Relaxed structures: Ba3CaFe2O9

One point defect at a time was put into Ba3CaFe2O9: Fe vacancy; Ca-on-Fe antisite; Ca-on-Ba antisite (site 1 of 2). The perfect cell has 30 atoms. Its lattice was held, and the atoms relaxed.

Ba3CaFe2O9 (P-3m1), spin-polarized, relaxed in r2SCAN+rVV10:
{"group": "P-3m1", "cell": {"a": 5.656, "c": 7.012}, "sites": [["Ba", "1a", 0, 0, 0], ["Ba", "2d", "1/3", "2/3", 0.6816], ["Ca", "1b", 0, 0, 0.5], ["Fe", "2d", "1/3", "2/3", 0.1658], ["O", "3e", 0, 0.5, 0], ["O", "6i", 0.183, 0.3661, 0.3077]]}

A neutral Fe vacancy in Ba3CaFe2O9 (P-3m1), 30-atom cell, spin-polarized, relaxed in r2SCAN:
29
Lattice="5.6781 0 0 -2.8391 4.9174 0 0 0 14.0966" pbc="T T T"
Ba 0 0 0.008
Ba 2.839 1.639 2.22
O 0 1.94 2.361
O -1.159 3.948 2.361
O 1.159 3.948 2.361
Ca 0 0 3.625
Ba 0 3.278 4.83
O 1.566 0.904 4.898
O 4.112 0.904 4.898
O 2.839 3.109 4.898
Fe 2.839 1.639 5.899
O 2.839 0.012 7.05
O 1.43 2.453 7.05
O 4.248 2.453 7.05
Ba 0 0 7.051
Fe 0 3.278 8.204
O 0 1.808 9.18
O -1.273 4.013 9.18
O 1.273 4.013 9.18
Ba 2.839 1.639 9.293
Ca 0 0 10.51
O 1.553 0.897 11.832
O 4.125 0.897 11.832
O 2.839 3.124 11.832
Ba 0 3.278 11.869
Fe 2.839 1.639 13.067
O 2.839 0.149 13.948
O 1.548 2.384 13.948
O 4.13 2.384 13.948

A neutral Fe vacancy in Ba3CaFe2O9 (P-3m1), 30-atom cell, spin-polarized, relaxed in PBEsol:
29
Lattice="5.6273 0 0 -2.8137 4.8734 0 0 0 13.9931" pbc="T T T"
Ba 0 0 0.031
Ba 2.814 1.624 2.267
O 0 1.851 2.295
O -1.211 3.948 2.295
O 1.211 3.948 2.295
Ca 0 0 3.576
Ba 0 3.249 4.742
O 1.546 0.893 4.868
O 4.081 0.893 4.868
O 2.814 3.088 4.868
Fe 2.814 1.624 5.872
Ba 0 0 7.001
O 2.814 0.006 6.999
O 1.412 2.434 6.999
O 4.215 2.434 6.999
Fe 0 3.249 8.13
O 0 1.782 9.119
O -1.27 3.982 9.119
O 1.27 3.982 9.119
Ba 2.814 1.624 9.242
Ca 0 0 10.458
O 1.545 0.892 11.76
O 4.082 0.892 11.76
O 2.814 3.09 11.76
Ba 0 3.249 11.751
Fe 2.814 1.624 13.016
O 2.814 0.129 13.841
O 1.519 2.372 13.841
O 4.109 2.372 13.841

A neutral Fe vacancy in Ba3CaFe2O9 (P-3m1), 30-atom cell, spin-polarized, relaxed in r2SCAN+rVV10:
29
Lattice="5.6563 0 0 -2.8281 4.8985 0 0 0 14.0244" pbc="T T T"
Ba 0 0 0.009
Ba 2.828 1.633 2.226
O 0 1.939 2.332
O -1.149 3.929 2.332
O 1.149 3.929 2.332
Ca 0 0 3.59
Ba 0 3.266 4.798
O 1.558 0.9 4.861
O 4.098 0.9 4.861
O 2.828 3.099 4.861
Fe 2.828 1.633 5.869
Ba 0 0 7.011
O 2.828 0.013 7.01
O 1.425 2.443 7.01
O 4.231 2.443 7.01
Fe 0 3.266 8.16
O 0 1.799 9.137
O -1.27 3.999 9.137
O 1.27 3.999 9.137
Ba 2.828 1.633 9.257
Ca 0 0 10.461
O 1.546 0.893 11.781
O 4.11 0.893 11.781
O 2.828 3.113 11.781
Ba 0 3.266 11.802
Fe 2.828 1.633 13.014
O 2.828 0.141 13.891
O 1.536 2.379 13.891
O 4.12 2.379 13.891

A neutral Ca-on-Fe antisite in Ba3CaFe2O9 (P-3m1), 30-atom cell, spin-polarized, relaxed in r2SCAN:
30
Lattice="5.6781 0 0 -2.8391 4.9174 0 0 0 14.0966" pbc="T T T"
Ca 0 3.278 0.951
O 0 1.62 2.377
Ba 2.839 1.639 2.385
O -1.436 4.108 2.377
O 1.436 4.108 2.377
Ca 0 0 3.831
Ba 0 3.278 4.866
O 1.582 0.913 5.018
O 4.096 0.913 5.018
O 2.839 3.091 5.018
Fe 2.839 1.639 5.996
Ba 0 0 7.131
O -1.407 2.466 7.11
O 1.407 2.466 7.11
O 0 4.903 7.11
Fe 0 3.278 8.217
O 0 1.813 9.217
O -1.269 4.011 9.217
O 1.269 4.011 9.217
Ba 2.839 1.639 9.311
Ca 0 0 10.501
Ba 0 3.278 11.628
O 1.547 0.893 11.762
O 4.131 0.893 11.762
O 2.839 3.131 11.762
Fe 2.839 1.639 12.793
O 2.839 0.176 13.847
O 1.572 2.371 13.847
O 4.106 2.371 13.847
Ba 0 0 14.037

A neutral Ca-on-Fe antisite in Ba3CaFe2O9 (P-3m1), 30-atom cell, spin-polarized, relaxed in PBEsol:
30
Lattice="5.6273 0 0 -2.8137 4.8734 0 0 0 13.9931" pbc="T T T"
Ca 0 3.249 0.952
Ba 2.814 1.624 2.348
O 0 1.619 2.372
O -1.412 4.064 2.372
O 1.412 4.064 2.372
Ca 0 0 3.784
Ba 0 3.249 4.783
O 1.56 0.901 4.986
O 4.067 0.901 4.986
O 2.814 3.072 4.986
Fe 2.814 1.624 5.963
Ba 0 0 7.073
O -1.396 2.443 7.059
O 1.396 2.443 7.059
O 0 4.861 7.059
Fe 0 3.249 8.141
O 0 1.79 9.146
O -1.263 3.978 9.146
O 1.263 3.978 9.146
Ba 2.814 1.624 9.261
Ca 0 0 10.425
Ba 0 3.249 11.559
O 1.527 0.882 11.667
O 4.1 0.882 11.667
O 2.814 3.11 11.667
Fe 2.814 1.624 12.692
O 2.814 0.17 13.751
O 1.554 2.352 13.751
O 4.073 2.352 13.751
Ba 0 0 13.958

A neutral Ca-on-Fe antisite in Ba3CaFe2O9 (P-3m1), 30-atom cell, spin-polarized, relaxed in r2SCAN+rVV10:
30
Lattice="5.6563 0 0 -2.8281 4.8985 0 0 0 14.0244" pbc="T T T"
Ca 0 3.266 0.947
O 0 1.61 2.363
Ba 2.828 1.633 2.376
O -1.434 4.094 2.363
O 1.434 4.094 2.363
Ca 0 0 3.817
Ba 0 3.266 4.827
O 1.576 0.91 4.988
O 4.081 0.91 4.988
O 2.828 3.079 4.988
Fe 2.828 1.633 5.969
Ba 0 0 7.093
O -1.402 2.456 7.071
O 1.402 2.456 7.071
O 0 4.885 7.071
Fe 0 3.266 8.17
O 0 1.804 9.172
O -1.266 3.996 9.172
O 1.266 3.996 9.172
Ba 2.828 1.633 9.27
Ca 0 0 10.445
Ba 0 3.266 11.569
O 1.539 0.889 11.701
O 4.117 0.889 11.701
O 2.828 3.121 11.701
Fe 2.828 1.633 12.729
O 2.828 0.175 13.782
O 1.565 2.362 13.782
O 4.091 2.362 13.782
Ba 0 0 13.971

A neutral Ca-on-Ba antisite (site 1 of 2) in Ba3CaFe2O9 (P-3m1), 30-atom cell, spin-polarized, relaxed in r2SCAN:
30
Lattice="5.6781 0 0 -2.8391 4.9174 0 0 0 14.0966" pbc="T T T"
Ba 5.672 0 0.017
O 2.73 0.035 0.06
O 4.273 2.352 0.06
O 1.495 2.53 0.06
Fe -0.006 3.278 1.226
Ca 2.833 1.639 1.854
O 0.249 1.81 2.183
O -1.405 3.791 2.183
O 1.137 4.233 2.183
Ca 5.672 0 3.519
Ba -0.006 3.278 4.803
O 1.561 0.883 4.889
O 4.123 0.916 4.889
O 2.813 3.118 4.889
Fe 2.833 1.639 5.844
Ba 5.672 0 7.055
O -1.42 2.474 7.059
O 1.397 2.457 7.059
O 0.003 4.904 7.059
Fe -0.006 3.278 8.214
Ba 2.833 1.639 9.243
O -0.014 1.803 9.232
O -1.281 4.022 9.232
O 1.275 4.01 9.232
Ca 5.672 0 10.554
Ba -0.006 3.278 11.862
O 1.528 0.938 11.954
O 4.092 0.86 11.954
O 2.878 3.119 11.954
Fe 2.833 1.639 12.916

A neutral Ca-on-Ba antisite (site 1 of 2) in Ba3CaFe2O9 (P-3m1), 30-atom cell, spin-polarized, relaxed in PBEsol:
30
Lattice="5.6273 0 0 -2.8137 4.8734 0 0 0 13.9931" pbc="T T T"
Ba 5.621 0 0.016
O 2.686 0.028 0.052
O 4.25 2.317 0.052
O 1.486 2.528 0.052
Fe -0.006 3.249 1.21
Ca 2.807 1.624 1.844
O 0.29 1.79 2.168
O -1.418 3.722 2.168
O 1.109 4.235 2.168
Ca 5.621 0 3.489
Ba -0.006 3.249 4.77
O 1.541 0.866 4.857
O 4.098 0.907 4.857
O 2.784 3.101 4.857
Fe 2.807 1.624 5.815
Ba 5.621 0 7.002
O 1.385 2.431 7.007
O -1.411 2.453 7.007
O 0.007 4.863 7.007
Fe -0.006 3.249 8.148
Ba 2.807 1.624 9.174
O -0.016 1.779 9.163
O -1.274 3.992 9.163
O 1.271 3.975 9.163
Ca 5.621 0 10.479
Ba -0.006 3.249 11.78
O 4.058 0.84 11.865
O 1.503 0.934 11.865
O 2.861 3.1 11.865
Fe 2.807 1.624 12.829

A neutral Ca-on-Ba antisite (site 1 of 2) in Ba3CaFe2O9 (P-3m1), 30-atom cell, spin-polarized, relaxed in r2SCAN+rVV10:
30
Lattice="5.6563 0 0 -2.8281 4.8985 0 0 0 14.0244" pbc="T T T"
Ba 5.65 0 0.018
O 2.723 0.034 0.063
O 4.255 2.346 0.063
O 1.487 2.518 0.063
Fe -0.006 3.266 1.212
Ca 2.822 1.633 1.881
O 0.244 1.802 2.176
O -1.399 3.781 2.176
O 1.136 4.214 2.176
Ca 5.65 0 3.499
Ba -0.006 3.266 4.761
O 1.555 0.879 4.854
O 4.108 0.913 4.854
O 2.802 3.106 4.854
Fe 2.822 1.633 5.816
Ba 5.65 0 7.015
O 1.393 2.447 7.02
O -1.416 2.463 7.02
O 0.003 4.887 7.02
Fe -0.006 3.266 8.166
Ba 2.822 1.633 9.212
O -0.013 1.794 9.185
O -1.277 4.007 9.185
O 1.271 3.995 9.185
Ca 5.65 0 10.503
Ba -0.006 3.266 11.79
O 1.522 0.932 11.892
O 4.079 0.857 11.892
O 2.865 3.109 11.892
Fe 2.822 1.633 12.858
